Relaxed structures from a DFT study of interstitial F in TeO2 (P41212)

They can include metastable forms and reference structures, such as a clean host or a free molecule. Learned potentials proposed many of the starting structures, and made any amorphous part.

A periodic cell (FO32Te16, charge -1), relaxed in r2SCAN:
49
Lattice="-9.6885 0 0 0 -9.6885 0 -4.8443 -4.8443 7.7035" pbc="T T T"
O -3.038 -6.055 0.401
O -7.925 -1.284 0.39
O -3.071 -1.181 0.427
O -7.994 -6.013 0.555
O -8.91 -8.612 1.317
O -4.081 -3.59 1.251
O -4.093 -8.473 1.37
O -8.999 -3.621 1.422
F -5.429 -5.833 1.608
Te -2.582 -7.103 1.922
Te -7.404 -2.3 1.889
Te -2.575 -2.309 1.862
Te -7.572 -7.161 1.999
O -11.031 -10.325 2.404
O -6.157 -10.336 2.423
O -11.203 -5.365 2.449
O -9.128 -6.866 3.07
O -3.762 -11.495 3.243
O -8.564 -11.438 3.251
O -3.759 -6.711 3.35
O -6.961 -5.767 3.413
Te -9.857 -9.793 3.764
Te -4.954 -9.824 3.784
Te -9.873 -5.06 3.758
Te -5.19 -5.137 3.751
O -11.435 -8.526 4.35
O -6.463 -8.42 4.304
O -11.36 -3.611 4.316
O -6.417 -3.5 4.375
O -10.327 -10.923 5.19
O -5.487 -10.828 5.284
O -10.412 -6.044 5.269
O -5.314 -6.065 5.406
Te -11.915 -12.24 5.749
Te -7.041 -7.356 5.75
Te -7.065 -12.185 5.796
Te -11.97 -7.4 5.771
O -8.266 -8.95 6.16
O -13.17 -4.17 6.215
O -8.324 -4.145 6.243
O -13.215 -9.02 6.313
O -10.757 -12.777 7.13
O -10.783 -7.926 7.127
O -5.903 -12.775 7.162
O -5.956 -7.929 7.192
Te -9.45 -9.561 7.533
Te -9.488 -14.38 7.624
Te -14.358 -4.754 7.558
Te -14.384 -9.557 7.684

A periodic cell (FO32Te16, charge +1), relaxed in r2SCAN:
49
Lattice="-9.6885 0 0 0 -9.6885 0 -4.8443 -4.8443 7.7035" pbc="T T T"
Te -4.53 -9.529 0.089
O -7.939 -6.072 0.439
O -7.859 -1.437 0.39
O -3.153 -1.303 0.522
O -3.185 -6.163 0.739
O -8.614 -8.67 1.314
F -1.36 -7.98 1.44
O -4.273 -3.639 1.405
O -8.985 -3.697 1.474
O -3.953 -8.55 1.689
Te -7.384 -7.115 1.915
Te -7.366 -2.353 1.954
Te -2.622 -2.398 1.972
Te -2.745 -7.088 2.298
O -10.987 -10.529 2.366
O -6.135 -10.366 2.41
O -6.323 -5.365 2.497
O -11.192 -5.613 2.639
O -8.716 -6.726 3.203
O -8.555 -11.392 3.307
O -3.741 -11.492 3.363
O -4.031 -6.555 3.529
Te -9.816 -9.898 3.67
Te -5.006 -9.804 3.814
O -11.708 -8.132 3.93
Te -9.803 -5.07 3.855
Te -5.196 -4.823 3.895
O -6.562 -8.423 4.316
O -11.234 -3.599 4.334
O -6.773 -3.493 4.285
O -10.474 -10.748 5.2
O -5.605 -10.812 5.265
O -10.294 -6.075 5.356
O -5.736 -5.878 5.356
Te -11.872 -12.326 5.821
Te -7.129 -7.446 5.827
Te -12.005 -7.327 5.783
Te -6.985 -12.208 5.895
O -13.18 -8.995 6.252
O -12.883 -4.423 6.265
O -8.196 -9.181 6.415
O -8.125 -4.19 6.501
O -5.43 -12.857 6.709
O -10.721 -8.073 6.914
O -5.86 -7.897 7.148
O -10.587 -12.708 7.155
Te -14.207 -4.78 7.58
Te -9.528 -9.625 7.667
Te -14.335 -9.549 7.66

A periodic cell (FO32Te16, atomic moments summing to 0.9 μB), relaxed in r2SCAN:
49
Lattice="-9.6885 0 0 0 -9.6885 0 -4.8443 -4.8443 7.7035" pbc="T T T"
O -3.1 -6.054 0.377
O -7.912 -1.311 0.395
O -8.148 -6.128 0.497
O -3.014 -1.139 0.451
F -5.662 -5.545 1.204
O -4.02 -3.563 1.229
O -8.911 -8.659 1.371
O -4.124 -8.476 1.37
O -8.982 -3.66 1.425
Te -2.634 -7.121 1.92
Te -7.415 -2.31 1.918
Te -2.515 -2.267 1.887
Te -7.58 -7.195 1.953
O -6.181 -10.347 2.448
O -11.018 -10.33 2.477
O -11.224 -5.426 2.505
O -9.046 -6.885 3.131
O -3.764 -11.518 3.232
O -3.891 -6.686 3.241
O -8.593 -11.457 3.283
O -6.831 -5.769 3.312
Te -9.812 -9.799 3.812
Te -4.952 -9.846 3.789
Te -9.875 -5.094 3.79
Te -5.157 -5.05 3.78
O -11.453 -8.504 4.316
O -6.425 -8.404 4.297
O -11.309 -3.589 4.349
O -6.428 -3.528 4.399
O -10.277 -10.84 5.329
O -5.482 -10.849 5.295
O -10.413 -6.083 5.306
O -5.264 -6.012 5.408
Te -6.973 -7.292 5.709
Te -11.925 -12.263 5.791
Te -7.065 -12.196 5.818
Te -11.981 -7.459 5.783
O -8.23 -8.901 6.105
O -13.189 -4.155 6.229
O -8.345 -4.138 6.245
O -13.216 -9.048 6.304
O -10.785 -8.078 7.143
O -10.789 -12.825 7.174
O -5.922 -12.792 7.2
O -5.924 -7.874 7.168
Te -9.358 -9.498 7.516
Te -14.361 -14.457 7.585
Te -9.484 -14.412 7.632
Te -14.417 -9.552 7.675

A periodic cell (FO32Te16, charge +1), relaxed in r2SCAN:
49
Lattice="-9.6885 0 0 0 -9.6885 0 -4.8443 -4.8443 7.7035" pbc="T T T"
O -7.636 -6.438 0.034
Te -4.452 -0.059 0.018
O -3.103 -6.13 0.436
O -2.874 -1.355 0.427
O -8.105 -1.275 0.448
O -8.876 -3.795 1.339
O -4.051 -3.722 1.373
O -3.898 -8.683 1.466
O -9.013 -8.509 1.478
Te -7.343 -7.235 1.887
Te -2.539 -7.116 1.946
Te -7.488 -2.246 1.944
Te -2.667 -2.354 2.029
O -6.471 -10.16 2.43
O -6.187 -5.545 2.384
O -11.208 -10.365 2.627
O -11.18 -5.358 2.552
O -4.216 -11.414 2.877
O -8.664 -6.466 2.955
O -8.779 -11.564 3.275
O -3.825 -6.701 3.259
Te -5.142 -9.788 3.724
Te -5.019 -5.033 3.788
Te -9.834 -4.932 3.791
Te -9.964 -9.88 3.924
O -6.663 -8.293 4.237
O -6.539 -3.632 4.289
O -11.396 -8.463 4.371
O -11.367 -3.569 4.56
O -5.852 -10.741 5.19
O -10.219 -6.111 5.211
F -3.388 -11.37 5.276
O -5.509 -6.036 5.309
O -10.511 -10.895 5.514
Te -7.128 -12.298 5.76
Te -7.156 -7.375 5.787
Te -11.895 -7.333 5.798
Te -11.752 -12.333 6.135
O -8.393 -9.027 6.229
O -13.253 -8.847 6.2
O -8.198 -4.353 6.302
O -13.047 -4.064 6.448
O -5.844 -12.71 7.088
O -6.001 -8.043 7.166
O -10.794 -7.947 7.195
O -10.484 -12.886 7.36
Te -14.394 -9.491 7.519
Te -9.507 -9.599 7.649
Te -14.387 -14.349 7.689

A periodic cell (FO32Te16, atomic moments summing to 0.9 μB), relaxed in r2SCAN:
49
Lattice="-9.6885 0 0 0 -9.6885 0 -4.8443 -4.8443 7.7035" pbc="T T T"
Te -9.393 -4.825 0.013
O -7.714 -6.102 0.368
O -3.178 -6.048 0.444
O -7.951 -1.312 0.435
O -3.05 -1.28 0.416
O -8.789 -8.604 1.322
O -4.051 -8.532 1.424
O -8.836 -3.761 1.468
O -4.172 -3.613 1.451
Te -2.554 -2.304 1.945
Te -7.563 -7.093 1.968
Te -2.6 -7.027 1.955
Te -7.392 -2.29 1.952
O -11.02 -10.338 2.458
O -6.2 -10.281 2.497
O -9.251 -6.474 2.549
O -6.293 -5.438 2.521
O -1.736 -5.24 2.575
O -8.62 -11.47 3.29
O -3.757 -11.439 3.275
O -3.921 -6.681 3.265
Te -9.838 -9.804 3.823
Te -4.963 -9.818 3.839
Te -9.966 -4.955 3.768
Te -5.042 -4.989 3.839
O -11.404 -8.459 4.329
O -11.348 -3.457 4.349
O -6.536 -3.627 4.391
O -6.512 -8.5 4.48
F -8.007 -6.34 4.648
O -10.556 -5.988 5.239
O -5.451 -10.922 5.29
O -10.317 -10.813 5.34
O -5.468 -6.068 5.383
Te -11.932 -12.197 5.843
Te -7.063 -12.225 5.828
Te -11.983 -7.393 5.773
Te -6.928 -7.431 5.939
O -13.174 -4.191 6.228
O -13.156 -9.101 6.286
O -8.355 -8.86 6.328
O -8.337 -4.112 6.319
O -10.775 -12.805 7.21
O -5.892 -12.789 7.197
O -10.795 -7.893 7.161
O -5.773 -8.051 7.32
Te -14.322 -14.448 7.613
Te -9.5 -14.383 7.668
Te -9.558 -9.484 7.678

A periodic cell (FO32Te16, atomic moments summing to 0.9 μB), relaxed in r2SCAN:
49
Lattice="-9.6885 0 0 0 -9.6885 0 -4.8443 -4.8443 7.7035" pbc="T T T"
Te -4.711 -9.494 0.042
Te -0.024 -4.544 0.003
Te -9.514 -9.552 0.051
Te -4.79 -4.645 0.116
O -8.108 -5.788 0.393
O -3.11 -5.887 0.531
O -3.163 -1.12 0.497
O -7.938 -1.115 0.576
O -8.89 -8.362 1.409
O -4.08 -8.359 1.383
O -9.135 -3.485 1.442
O -4.227 -3.498 1.504
Te -7.462 -6.921 1.786
Te -2.553 -7.057 1.906
Te -2.56 -2.241 1.904
Te -7.45 -2.296 1.975
O -6.136 -5.416 2.331
O -10.884 -10.299 2.396
O -6.078 -10.55 2.547
O -10.938 -5.459 2.462
F -6.212 -7.962 2.944
O -8.497 -6.542 3.282
O -3.677 -6.526 3.316
O -8.553 -11.426 3.401
O -3.54 -11.354 3.378
Te -9.85 -9.829 3.899
Te -9.842 -4.956 3.909
Te -5.027 -5.027 3.862
Te -5.013 -9.912 3.965
O -11.503 -8.586 4.431
O -6.684 -3.828 4.432
O -11.444 -3.737 4.457
O -6.571 -9.15 5.082
O -5.282 -11.313 5.237
O -5.517 -6.265 5.174
O -10.392 -10.982 5.286
O -10.308 -6.182 5.262
Te -12.02 -12.232 5.792
Te -7.05 -12.249 5.782
Te -7.163 -7.502 5.786
Te -12.016 -7.385 5.79
O -13.494 -8.824 6.248
O -13.318 -4.172 6.284
O -8.548 -4.062 6.28
O -8.632 -8.795 6.41
O -6.073 -12.859 7.28
O -10.985 -12.717 7.315
O -11.042 -7.973 7.297
O -6.126 -7.709 7.352

A periodic cell (FO32Te16, charge -1), relaxed in r2SCAN:
49
Lattice="-9.6885 0 0 0 -9.6885 0 -4.8443 -4.8443 7.7035" pbc="T T T"
Te -4.669 -9.479 0.054
Te -9.447 -9.448 0.126
Te -4.753 -4.677 0.11
O -7.922 -5.968 0.478
O -3.1 -5.942 0.537
O -7.87 -1.099 0.498
O -3.065 -1.108 0.51
O -8.969 -3.516 1.339
O -4.131 -3.501 1.44
O -4.06 -8.382 1.46
O -8.895 -8.348 1.553
Te -2.453 -7.072 1.901
Te -7.346 -2.283 1.863
Te -2.518 -2.227 1.921
Te -7.276 -6.97 1.986
O -6.024 -5.246 2.14
O -6.008 -10.398 2.377
O -10.858 -10.349 2.445
O -10.918 -5.402 2.426
O -8.446 -11.448 3.298
O -3.588 -11.333 3.337
O -8.519 -6.44 3.294
O -3.515 -6.568 3.355
Te -5.039 -5.17 3.846
Te -5.033 -9.862 3.895
Te -9.715 -9.847 3.856
Te -9.826 -4.915 3.889
O -6.005 -6.773 4.075
O -11.361 -8.594 4.425
O -6.853 -9.051 4.535
O -6.62 -3.911 4.477
O -11.458 -3.718 4.48
O -5.377 -11.181 5.199
O -10.185 -11.023 5.235
O -10.302 -6.137 5.247
Te -7.188 -7.589 5.707
Te -7.083 -12.301 5.769
Te -11.887 -12.17 5.849
Te -11.936 -7.419 5.765
F -4.801 -5.873 5.875
O -13.287 -9.007 6.236
O -8.565 -8.902 6.345
O -8.423 -4.132 6.315
O -13.169 -13.562 6.513
O -6.016 -8.032 7.111
O -10.726 -12.667 7.263
O -6.042 -12.738 7.27
O -10.928 -7.936 7.287
Te -14.343 -9.567 7.695

A periodic cell (FO32Te16, charge -1), relaxed in r2SCAN:
49
Lattice="-9.6885 0 0 0 -9.6885 0 -4.8443 -4.8443 7.7035" pbc="T T T"
Te -9.458 -9.591 0.013
Te -4.513 -4.821 0.059
O -2.775 -6.041 0.233
O -7.894 -6.071 0.501
O -7.915 -1.274 0.547
O -2.957 -1.222 0.5
O -4.059 -8.615 1.431
O -8.835 -8.533 1.42
O -8.975 -3.665 1.444
O -3.961 -3.612 1.394
Te -2.746 -7.026 1.936
Te -7.415 -7.095 2.013
Te -7.386 -2.375 1.986
Te -2.47 -2.29 1.988
O -4.411 -6.136 2.101
O -6.15 -10.402 2.541
O -10.949 -10.327 2.561
O -11.175 -5.441 2.566
O -6.668 -5.32 2.826
O -8.822 -6.757 3.235
O -3.701 -11.48 3.335
O -8.556 -11.582 3.362
Te -9.843 -5.033 3.839
Te -9.751 -9.861 3.945
Te -4.949 -9.833 3.862
Te -5.124 -4.972 3.868
F -3.456 -7.081 4.009
O -6.516 -8.436 4.346
O -11.361 -3.666 4.419
O -6.33 -3.479 4.456
O -11.212 -8.618 4.58
O -10.271 -6.073 5.344
O -10.228 -11.032 5.353
O -5.459 -10.809 5.397
O -5.561 -6.039 5.36
Te -7.109 -7.433 5.829
Te -11.864 -12.278 5.862
Te -7.033 -12.186 5.911
Te -11.831 -7.466 5.938
O -13.176 -9.03 6.345
O -8.35 -9.03 6.251
O -13.161 -4.207 6.318
O -8.285 -4.171 6.319
O -5.946 -8.007 7.2
O -10.74 -12.883 7.25
O -5.868 -12.793 7.256
O -10.696 -8.021 7.332
Te -9.437 -14.495 7.673
Te -14.344 -9.598 7.7

A periodic cell (FO64Te32, charge -1), relaxed in r2SCAN:
97
Lattice="0 9.6885 -7.7035 9.6885 0 -7.7035 -9.6885 0 -7.7035" pbc="T T T"
O -1.334 9.022 -20.65
O 1.106 7.942 -19.794
Te -0.183 9.564 -19.273
O -1.75 6.032 -18.741
O 4.165 8.413 -17.851
O -5.524 8.534 -17.775
O -0.694 8.459 -17.832
Te -2.297 7.144 -17.325
Te 2.57 7.129 -17.322
O -3.559 5.546 -16.809
O 1.294 5.5 -16.78
O -1.144 6.624 -15.928
O 3.711 6.618 -15.931
O -5.962 6.653 -15.863
Te -4.702 4.995 -15.422
Te 0.129 5.003 -15.394
O -3.14 3.622 -14.951
O -7.955 8.449 -14.938
O -3.119 8.495 -14.898
O 1.752 8.52 -14.896
O 6.622 8.529 -14.915
O 1.67 3.713 -14.754
O 0.663 1.119 -14.062
O 5.568 6.125 -14.098
O -4.127 6.063 -13.971
O 0.636 6.141 -13.978
F 4.248 3.887 -13.723
Te -2.573 2.585 -13.483
Te -7.428 7.391 -13.468
Te -2.559 7.388 -13.474
Te 2.269 7.409 -13.471
Te 7.095 7.388 -13.484
Te 2.079 2.522 -13.345
O -6.169 4.201 -12.986
O -1.489 4.31 -12.958
O -6.155 9.027 -12.951
O -1.282 9.018 -12.958
O 3.546 9.017 -12.952
O 0.549 2.793 -12.237
O -3.77 3.062 -12.107
O -3.712 7.923 -12.08
O 1.153 7.946 -12.058
O 5.931 7.915 -12.093
O 5.957 2.991 -11.99
O 2.72 3.863 -11.913
Te -0.193 4.615 -11.604
Te -5.01 4.696 -11.589
Te -4.99 9.535 -11.56
Te -0.124 9.572 -11.579
Te 4.699 9.558 -11.561
Te 4.47 4.528 -11.549
Te 9.516 4.713 -11.546
O -6.602 1.188 -11.078
O -1.631 6.116 -11.094
O -1.78 1.175 -11.039
O 3.147 1.177 -10.978
O -6.601 6.005 -11.045
O 3.244 6.149 -10.953
O -5.543 3.569 -10.183
O 9.006 3.597 -10.117
O -0.793 3.652 -10.098
O -0.621 8.485 -10.128
O 4.312 3.57 -9.901
Te -7.123 2.265 -9.623
Te -2.312 2.271 -9.601
Te 2.62 2.306 -9.562
Te 7.403 2.276 -9.631
Te -2.236 7.139 -9.643
Te 2.579 7.191 -9.56
O -8.399 0.638 -9.156
O -3.432 5.543 -9.186
O -3.555 0.644 -9.088
O 1.281 0.691 -9.104
O 6.092 0.678 -9.127
O 1.328 5.531 -9.094
O -5.979 1.73 -8.238
O -1.143 1.742 -8.223
O 8.543 1.703 -8.24
O -1.086 6.628 -8.223
O 3.667 1.704 -8.118
Te -9.571 0.065 -7.788
Te -4.614 4.957 -7.79
Te -4.714 0.121 -7.7
Te 0.139 0.148 -7.716
Te 5.007 0.109 -7.693
Te 0.15 4.998 -7.73
O -3.045 3.667 -7.213
O 1.737 3.652 -7.219
O -4.16 1.229 -6.28
O 5.553 1.21 -6.271
O 0.672 1.254 -6.287
O 0.683 6.062 -6.265
Te 2.262 2.563 -5.775
Te -2.609 2.545 -5.743
O -1.333 4.175 -5.22
O 1.112 3.104 -4.382
O -1.732 1.167 -3.345

A periodic cell (FO64Te32, charge +1), relaxed in r2SCAN:
97
Lattice="0 9.6885 -7.7035 9.6885 0 -7.7035 -9.6885 0 -7.7035" pbc="T T T"
O -1.274 8.889 -20.717
O 1.133 7.98 -19.768
Te -0.094 9.484 -19.413
Te 4.704 9.568 -19.251
O -1.705 6.133 -18.78
O -0.792 8.64 -17.892
O 4.201 8.515 -17.761
Te -2.272 7.154 -17.302
Te 2.554 7.258 -17.214
O 1.346 5.587 -16.757
O -3.409 5.462 -16.705
O -1.032 6.7 -15.964
O 3.741 6.674 -15.882
Te -4.667 4.974 -15.384
Te 0.163 5.02 -15.416
Te 4.954 4.993 -15.412
O 1.718 3.672 -14.905
O -7.877 8.354 -14.942
O 6.562 8.415 -14.868
O -3.131 8.511 -14.924
O 1.709 8.489 -14.852
O -3.171 3.523 -14.69
O 1.02 1.069 -14.079
O -4.164 6.082 -13.951
F -1.379 1.709 -13.921
O 5.494 6.042 -13.939
O 0.625 6.056 -13.913
Te 2.297 2.605 -13.463
Te -7.361 7.362 -13.456
Te -2.579 7.432 -13.482
Te 7.102 7.303 -13.428
Te 2.25 7.4 -13.409
Te -2.766 2.628 -13.103
O -1.294 9.04 -13.001
O -6.316 4.321 -12.907
O 3.49 4.267 -12.921
O -6.137 9.004 -12.928
O 3.528 9.003 -12.913
O -1.505 4.085 -12.783
O 1.026 3.06 -12.134
O 5.933 3.135 -12.11
O -3.701 7.953 -12.059
O 1.096 7.948 -12.026
O 5.972 7.9 -12.046
O -4.053 3.156 -11.879
Te 4.684 4.756 -11.556
Te -0.167 9.58 -11.596
O -2.06 1.595 -11.462
Te -0.178 4.675 -11.525
Te -5.194 4.875 -11.486
Te 4.695 9.527 -11.524
O -6.491 1.286 -11.073
O 3.152 1.212 -11.039
O -1.708 6.054 -11.027
O 3.094 6.056 -11.044
O -6.697 6.224 -11.04
O 8.974 3.752 -10.177
O -0.706 3.616 -10.078
O 4.191 3.648 -10.113
O 4.141 8.445 -10.084
O -0.73 8.539 -10.134
O -5.779 3.83 -10.039
Te -7.162 2.242 -9.596
Te 2.663 2.289 -9.564
Te 7.592 2.311 -9.622
Te -2.398 2.403 -9.643
Te 2.568 7.126 -9.583
Te -2.272 7.151 -9.604
O -3.561 0.716 -9.185
O -8.097 0.424 -9.141
O 1.411 0.641 -9.085
O -3.57 5.534 -9.091
O 1.277 5.496 -9.127
O 6.398 0.676 -8.904
O 9.074 1.74 -8.633
O -1.144 1.677 -8.477
O -5.906 1.848 -8.235
O 3.858 1.795 -8.196
O 3.755 6.537 -8.229
O -1.108 6.624 -8.22
Te -9.397 0.089 -7.807
Te 0.181 0.145 -7.755
Te -4.697 0.199 -7.749
Te 0.149 4.988 -7.708
Te 5.177 0.17 -7.598
O -3.125 3.659 -7.242
O 1.747 3.685 -7.224
O -4.136 1.25 -6.297
O 0.658 1.3 -6.345
O 0.707 6.064 -6.252
O 5.736 1.154 -5.994
Te -2.582 2.602 -5.768
Te 2.242 2.617 -5.751
O -1.342 4.265 -5.282
O 1.028 3.095 -4.397
Te -0.144 4.788 -3.928
O -1.778 1.268 -3.455

A periodic cell (FO64Te32, atomic moments summing to 0.9 μB), relaxed in r2SCAN:
97
Lattice="0 9.6885 -7.7035 9.6885 0 -7.7035 -9.6885 0 -7.7035" pbc="T T T"
O -1.292 9.057 -20.665
O 1.131 7.939 -19.786
Te -0.135 9.577 -19.275
O -1.745 6.049 -18.749
O 4.166 8.392 -17.844
O -5.516 8.539 -17.799
O -0.668 8.465 -17.849
Te 2.568 7.076 -17.339
Te -2.281 7.171 -17.336
O 1.286 5.495 -16.803
O -3.55 5.564 -16.814
O 3.736 6.467 -15.955
O -5.943 6.676 -15.867
O -1.133 6.666 -15.932
Te -4.686 5.01 -15.419
Te 0.103 5.01 -15.412
O -3.12 3.647 -14.941
O -7.943 8.446 -14.944
O -3.111 8.514 -14.909
O 1.778 8.494 -14.935
O 6.665 8.574 -14.927
O 1.539 3.6 -14.843
F 4.032 4.158 -14.192
O 5.642 6.16 -14.134
O 0.673 1.089 -14.032
O -4.111 6.083 -13.972
O 0.678 6.1 -13.988
Te -2.563 2.591 -13.481
Te -7.406 7.389 -13.47
Te -2.549 7.399 -13.493
Te 2.28 7.42 -13.475
Te 7.169 7.454 -13.487
Te 2.09 2.494 -13.417
O -6.155 4.173 -12.953
O -6.139 9.017 -12.954
O 3.545 9.035 -12.955
O -1.285 9.06 -12.983
O -1.446 4.292 -12.946
O 0.655 2.795 -12.205
O 5.831 3.039 -12.117
O -3.754 3.065 -12.088
O 2.861 3.912 -12.094
O -3.683 7.924 -12.077
O 5.963 7.946 -12.12
O 1.136 7.979 -12.094
Te -0.139 4.621 -11.612
Te -4.979 4.692 -11.581
Te 9.498 4.707 -11.576
Te -4.982 9.52 -11.553
Te -0.114 9.623 -11.63
Te 4.708 9.579 -11.574
Te 4.49 4.63 -11.495
O -6.56 1.243 -11.08
O -1.737 1.181 -11.055
O -6.611 5.994 -11.074
O -1.536 6.161 -11.112
O 3.161 1.184 -10.997
O 3.216 6.158 -10.953
O -5.491 3.638 -10.097
O 9.004 3.605 -10.128
O -0.75 3.66 -10.105
O -0.583 8.549 -10.144
O 4.301 3.637 -9.899
Te -2.14 7.215 -9.686
Te -7.12 2.282 -9.611
Te -2.283 2.274 -9.629
Te 2.609 2.29 -9.579
Te 7.418 2.288 -9.633
Te 2.586 7.218 -9.543
O -3.378 5.589 -9.276
O -8.37 0.663 -9.147
O -3.553 0.66 -9.12
O 1.283 0.698 -9.127
O 6.104 0.69 -9.14
O 1.359 5.548 -9.094
O -5.978 1.734 -8.233
O -1.139 1.742 -8.224
O 8.559 1.711 -8.249
O -1.043 6.67 -8.243
O 3.677 1.712 -8.149
Te -9.552 0.071 -7.795
Te -4.511 5.046 -7.84
Te -4.704 0.121 -7.731
Te 0.143 0.142 -7.734
Te 5.027 0.124 -7.7
Te 0.175 5.012 -7.734
O -3.11 3.669 -7.276
O 1.743 3.659 -7.224
O -4.171 1.241 -6.31
O 0.69 1.231 -6.302
O 5.551 1.238 -6.281
O 0.695 6.066 -6.259
Te -2.661 2.553 -5.767
Te 2.27 2.567 -5.776
O -1.382 4.18 -5.229
O 1.086 3.094 -4.409
O -1.745 1.204 -3.383

A periodic cell (FO32Te16, charge -1), relaxed in r2SCAN:
49
Lattice="-9.6885 0 0 0 -9.6885 0 -4.8443 -4.8443 7.7035" pbc="T T T"
F -6.362 -7.039 0.049
Te -4.663 -4.65 0.043
Te -9.474 -9.503 0.056
Te -9.647 -4.587 0.122
O -3.023 -5.937 0.518
O -7.9 -1.108 0.575
O -3.124 -1.189 0.677
O -8.311 -5.808 0.983
O -4.142 -8.321 1.271
O -9.018 -8.441 1.539
O -4.156 -3.582 1.521
O -9.161 -3.346 1.481
Te -2.532 -7.087 1.933
Te -7.453 -2.249 2.002
Te -7.462 -7.024 2.107
Te -2.533 -2.319 2.076
O -10.953 -10.358 2.532
O -6.088 -10.353 2.474
O -10.916 -5.564 2.463
O -6.107 -5.429 2.467
O -3.712 -6.569 3.302
O -3.692 -11.421 3.443
O -8.507 -11.331 3.438
O -8.485 -6.554 3.625
Te -4.935 -4.925 3.845
Te -5.003 -9.816 3.903
Te -9.828 -9.731 3.898
Te -9.952 -4.908 3.967
O -11.595 -3.585 4.065
O -11.513 -8.54 4.432
O -6.577 -8.467 4.399
O -6.499 -3.597 4.364
O -5.58 -10.872 5.334
O -10.319 -10.837 5.334
O -10.492 -6.126 5.282
O -5.481 -6.047 5.253
Te -11.799 -12.275 5.777
Te -7.11 -7.297 5.781
Te -7.073 -12.303 5.862
Te -12.03 -7.426 5.865
O -10.288 -13.333 6.126
O -8.392 -8.901 6.356
O -7.952 -4.42 6.443
O -13.094 -4.156 6.42
O -13.228 -9.041 6.463
O -5.818 -12.673 7.223
O -5.954 -7.806 7.175
O -10.845 -7.905 7.254
Te -9.366 -14.463 7.67

A periodic cell (FO32Te16, charge +1), relaxed in r2SCAN:
49
Lattice="-9.6885 0 0 0 -9.6885 0 -4.8443 -4.8443 7.7035" pbc="T T T"
Te -9.519 -4.696 0.053
Te -4.789 -4.632 0.071
Te -9.731 -9.694 0.379
O -7.954 -6.057 0.546
O -3.153 -5.84 0.639
O -3.061 -1.155 0.558
O -8.079 -1.13 0.718
O -4.142 -8.357 1.365
O -8.979 -3.602 1.493
O -4.322 -3.416 1.46
O -9.098 -8.428 1.628
Te -7.448 -7.208 1.935
Te -2.616 -7.056 1.964
Te -2.685 -2.373 1.964
Te -7.41 -2.273 2.071
O -10.724 -10.329 2.404
O -6.099 -5.471 2.446
O -6.09 -10.364 2.503
O -10.945 -5.502 2.514
O -3.516 -11.165 3.377
O -8.463 -6.665 3.412
O -3.828 -6.642 3.388
O -8.458 -11.43 3.54
Te -4.996 -9.793 3.933
Te -9.748 -9.717 3.9
Te -5.057 -5.147 3.945
Te -9.73 -4.984 3.856
O -3.644 -4.064 4.09
O -10.949 -3.351 4.244
O -11.393 -8.432 4.331
O -6.427 -3.755 4.433
O -6.633 -8.559 4.473
O -5.456 -10.988 5.32
O -10.416 -5.98 5.313
O -10.44 -10.716 5.391
O -5.431 -6.145 5.452
Te -11.785 -12.15 5.649
Te -11.971 -7.364 5.781
Te -7.026 -12.311 5.862
Te -7.168 -7.443 5.888
O -13.244 -8.986 6.333
O -8.317 -4.23 6.288
O -8.475 -8.961 6.376
F -13.329 -13.861 6.758
O -10.781 -12.822 7.089
O -10.869 -7.875 7.218
O -6.038 -7.98 7.298
O -5.999 -12.801 7.353
Te -9.49 -14.385 7.694

A periodic cell (FO32Te16, charge +1), relaxed in r2SCAN:
49
Lattice="-9.6885 0 0 0 -9.6885 0 -4.8443 -4.8443 7.7035" pbc="T T T"
Te -4.706 -9.561 -0.001
Te -9.55 -9.55 0.001
F -5.699 -5.839 0.042
Te -9.565 -4.708 0.021
Te -4.461 -4.494 0.002
O -7.909 -1.195 0.441
O -3.149 -5.849 0.513
O -8.175 -6.077 0.604
O -3.086 -1.189 0.554
O -4.195 -8.335 1.349
O -9.023 -3.557 1.417
O -8.968 -8.525 1.467
O -4.246 -3.559 1.556
Te -2.618 -7.101 1.935
Te -7.406 -2.292 1.889
Te -7.446 -7.138 1.971
Te -2.422 -2.173 2.006
O -6.089 -10.376 2.443
O -10.926 -10.302 2.393
O -10.965 -5.557 2.435
O -6.242 -5.499 2.589
O -8.531 -11.433 3.293
O -3.61 -11.413 3.395
O -8.594 -6.684 3.399
O -3.718 -6.585 3.356
Te -9.768 -9.862 3.845
Te -4.983 -9.834 3.861
Te -9.858 -5.036 3.871
Te -5.017 -4.929 3.869
O -11.445 -8.563 4.335
O -6.557 -8.464 4.32
O -11.503 -3.753 4.315
O -6.592 -3.695 4.431
O -10.345 -11.059 5.149
O -5.527 -10.947 5.272
O -10.387 -6.146 5.302
O -5.439 -6.096 5.32
Te -11.986 -12.305 5.739
Te -7.008 -7.273 5.705
Te -7.139 -12.254 5.828
Te -11.947 -7.495 5.783
O -8.393 -9.084 6.143
O -13.389 -4.121 6.223
O -13.217 -9.048 6.337
O -8.42 -4.177 6.288
O -10.957 -13.062 7.11
O -10.733 -8.109 7.197
O -6.04 -7.937 7.167
O -6.049 -12.77 7.279

A periodic cell (FO32Te16, charge +1), relaxed in r2SCAN:
49
Lattice="-9.6885 0 0 0 -9.6885 0 -4.8443 -4.8443 7.7035" pbc="T T T"
Te -4.759 -9.496 0.049
Te -9.505 -4.69 0.001
Te -4.648 -4.692 0.171
O -8.04 -0.781 0.335
O -3.199 -5.989 0.52
O -3.102 -1.087 0.512
O -7.872 -5.837 0.616
O -8.908 -3.346 1.239
O -9.207 -8.19 1.398
O -4.19 -8.375 1.464
O -3.999 -3.555 1.492
Te -7.492 -2.051 1.562
Te -7.459 -7.118 1.95
Te -2.541 -7.139 1.91
Te -2.489 -2.195 1.906
O -6.052 -10.502 2.183
O -10.885 -5.491 2.39
F -6.515 -3.384 2.39
O -10.962 -10.211 2.495
O -5.918 -5.844 2.523
O -8.411 -11.365 3.14
O -3.629 -11.388 3.329
O -8.495 -6.533 3.416
O -3.468 -6.636 3.45
Te -5.04 -9.95 3.774
Te -9.784 -9.812 3.912
Te -9.881 -5.002 3.909
Te -4.957 -5.117 3.973
O -6.719 -8.743 4.408
O -11.547 -3.794 4.428
O -11.312 -8.629 4.718
O -6.587 -4.181 4.796
O -5.529 -11.178 5.081
O -10.207 -11.148 5.163
O -5.322 -6.434 5.283
O -10.401 -6.157 5.321
Te -7.213 -12.338 5.676
Te -11.968 -12.216 5.757
Te -7.092 -7.468 5.753
Te -12.084 -7.323 5.809
O -13.533 -13.574 6.227
O -13.342 -9.007 6.217
O -8.569 -4.041 6.323
O -8.644 -8.858 6.351
O -6.119 -8.099 7.24
O -10.981 -12.789 7.259
O -6.207 -12.56 7.27
O -11.28 -7.616 7.648
Te -4.906 -14.133 7.68
